Relaxed structures: Cu3Al2InSe6

In Cu3Al2InSe6, every In atom was replaced by Sc or Ga. Each began in the structure of Cu3Al2InSe6, and the atoms and the lattice relaxed within its symmetry.

Cu3Al2InSe6 (C2), relaxed in HSE06+D3 (VASP):
{"group": "C2", "cell": {"a": 12.591, "b": 5.619, "c": 7.976, "beta": 108.61}, "sites": [["Al", "4c", 0.1702, 0.666, 0.3409], ["Cu", "2a", 0, 0.6677, 0], ["Cu", "4c", 0.1679, 0.1672, 0.3345], ["In", "2a", 0, 0.167, 0], ["Se", "4c", 0.0003, 0.8966, 0.7285], ["Se", "4c", 0.1619, 0.4152, 0.5878], ["Se", "4c", 0.1816, 0.4377, 0.0903]]}

Cu3Al2InSe6 (C2), relaxed in r2SCAN+D3(BJ)-ATM (our DFT code):
{"group": "C2", "cell": {"a": 12.642, "b": 5.584, "c": 7.99, "beta": 109.25}, "sites": [["Al", "4c", 0.1703, 0.6663, 0.341], ["Cu", "2a", 0, 0.6669, 0], ["Cu", "4c", 0.168, 0.1665, 0.3344], ["In", "2a", 0, 0.1676, 0], ["Se", "4c", 0.0007, 0.8961, 0.7285], ["Se", "4c", 0.1615, 0.4152, 0.5873], ["Se", "4c", 0.1824, 0.4386, 0.0908]]}

Cu3ScAl2Se6 (C2), unstable to distortion according to a learned potential, relaxed in rVV10 (our DFT code):
{"group": "C2", "cell": {"a": 12.343, "b": 5.767, "c": 7.955, "beta": 105.99}, "sites": [["Al", "4c", 0.1714, 0.3331, 0.8441], ["Cu", "2b", 0, 0.334, 0.5], ["Cu", "4c", 0.1688, 0.8328, 0.8363], ["Sc", "2b", 0, 0.8345, 0.5], ["Se", "4c", 0.0007, 0.5684, 0.2326], ["Se", "4c", 0.1569, 0.0815, 0.0923], ["Se", "4c", 0.1802, 0.0999, 0.5904]]}

Cu3ScAl2Se6 (C2), unstable to distortion according to a learned potential, relaxed in r2SCAN+D3(BJ) (our DFT code):
{"group": "C2", "cell": {"a": 12.238, "b": 5.685, "c": 7.864, "beta": 106.33}, "sites": [["Al", "4c", 0.1713, 0.3329, 0.844], ["Cu", "2b", 0, 0.334, 0.5], ["Cu", "4c", 0.1691, 0.833, 0.837], ["Sc", "2b", 0, 0.8344, 0.5], ["Se", "4c", 0.0012, 0.5681, 0.7665], ["Se", "4c", 0.159, 0.0815, 0.0907], ["Se", "4c", 0.1786, 0.1002, 0.5922]]}

Cu3ScAl2Se6 (C2), unstable to distortion according to a learned potential, relaxed in r2SCAN+D3(BJ)-ATM (our DFT code):
{"group": "C2", "cell": {"a": 12.369, "b": 5.689, "c": 7.918, "beta": 107.0}, "sites": [["Al", "4c", 0.1713, 0.333, 0.8439], ["Cu", "2b", 0, 0.3339, 0.5], ["Cu", "4c", 0.169, 0.833, 0.8371], ["Sc", "2b", 0, 0.8343, 0.5], ["Se", "4c", 0.0022, 0.5681, 0.7655], ["Se", "4c", 0.1601, 0.0818, 0.0895], ["Se", "4c", 0.1775, 0.1, 0.5933]]}

Cu3Al2GaSe6 (C2), relaxed in rVV10 (our DFT code) (doubtful: this method may have relaxed the cell to another structure than the given one):
{"group": "C2", "cell": {"a": 12.657, "b": 5.561, "c": 7.9, "beta": 107.91}, "sites": [["Al", "4c", 0.1704, 0.3466, 0.8343], ["Cu", "2b", 0, 0.2908, 0.5], ["Cu", "4c", 0.1689, 0.8158, 0.8335], ["Ga", "2b", 0, 0.8421, 0.5], ["Se", "4c", 0.0094, 0.5818, 0.2484], ["Se", "4c", 0.1526, 0.0918, 0.0808], ["Se", "4c", 0.1848, 0.0975, 0.5869]]}

Cu3Al2GaSe6 (C2), relaxed in r2SCAN+D3(BJ) (our DFT code) (doubtful: this method may have relaxed the cell to another structure than the given one):
{"group": "C2", "cell": {"a": 12.596, "b": 5.458, "c": 7.83, "beta": 109.61}, "sites": [["Al", "4c", 0.169, 0.6738, 0.3331], ["Cu", "2a", 0, 0.6403, 0], ["Cu", "4c", 0.1685, 0.1581, 0.3337], ["Ga", "2a", 0, 0.175, 0], ["Se", "4c", 0.0064, 0.9157, 0.7477], ["Se", "4c", 0.1572, 0.4211, 0.5835], ["Se", "4c", 0.1791, 0.4236, 0.0826]]}

Cu3Al2GaSe6 (C2), relaxed in r2SCAN+D3(BJ)-ATM (our DFT code):
{"group": "C2", "cell": {"a": 12.675, "b": 5.466, "c": 7.92, "beta": 110.6}, "sites": [["Al", "4c", 0.1673, 0.6672, 0.334], ["Cu", "2a", 0, 0.6644, 0], ["Cu", "4c", 0.1678, 0.1659, 0.3351], ["Ga", "2a", 0, 0.1675, 0], ["Se", "4c", 0.0049, 0.9142, 0.7429], ["Se", "4c", 0.1608, 0.4171, 0.5879], ["Se", "4c", 0.1741, 0.4196, 0.0802]]}

Cu3Al2GaSe6 (C2), held on the lattice of Cu3Al2InSe6, relaxed in HSE06+D3 (VASP):
{"group": "C2", "cell": {"a": 12.604, "b": 5.62, "c": 7.981, "beta": 108.68}, "sites": [["Al", "4c", 0.1672, 0.6661, 0.3345], ["Cu", "2a", 0, 0.668, 0], ["Cu", "4c", 0.168, 0.1676, 0.3359], ["Ga", "2a", 0, 0.1661, 0], ["Se", "4c", 0.003, 0.9136, 0.7431], ["Se", "4c", 0.1628, 0.4164, 0.5875], ["Se", "4c", 0.172, 0.4192, 0.0815]]}

Cu3Al2GaSe6 (C2), held on the lattice of Cu3Al2InSe6, relaxed in rVV10 (our DFT code):
{"group": "C2", "cell": {"a": 12.573, "b": 5.677, "c": 8.02, "beta": 107.85}, "sites": [["Al", "4c", 0.1708, 0.3499, 0.8348], ["Cu", "2b", 0, 0.2845, 0.5], ["Cu", "4c", 0.169, 0.8111, 0.8339], ["Ga", "2b", 0, 0.8442, 0.5], ["Se", "4c", 0.0107, 0.5822, 0.2551], ["Se", "4c", 0.151, 0.0933, 0.074], ["Se", "4c", 0.1867, 0.0991, 0.5946]]}

Cu3Al2GaSe6 (C2), held on the lattice of Cu3Al2InSe6, relaxed in r2SCAN+D3(BJ) (our DFT code):
{"group": "C2", "cell": {"a": 12.514, "b": 5.578, "c": 7.935, "beta": 108.64}, "sites": [["Al", "4c", 0.1696, 0.6777, 0.3335], ["Cu", "2a", 0, 0.6305, 0], ["Cu", "4c", 0.1688, 0.1528, 0.3346], ["Ga", "2a", 0, 0.178, 0], ["Se", "4c", 0.0072, 0.9167, 0.7544], ["Se", "4c", 0.1558, 0.4232, 0.5774], ["Se", "4c", 0.181, 0.4254, 0.0898]]}

Cu3Al2GaSe6 (C2), held on the lattice of Cu3Al2InSe6, relaxed in r2SCAN+D3(BJ)-ATM (our DFT code):
{"group": "C2", "cell": {"a": 12.645, "b": 5.585, "c": 7.99, "beta": 109.26}, "sites": [["Al", "4c", 0.1657, 0.6549, 0.3377], ["Cu", "2a", 0, 0.7043, 0], ["Cu", "4c", 0.1668, 0.1814, 0.3368], ["Ga", "2a", 0, 0.1556, 0], ["Se", "4c", 0.0001, 0.9075, 0.2691], ["Se", "4c", 0.1655, 0.4166, 0.0745], ["Se", "4c", 0.1679, 0.4097, 0.5984]]}
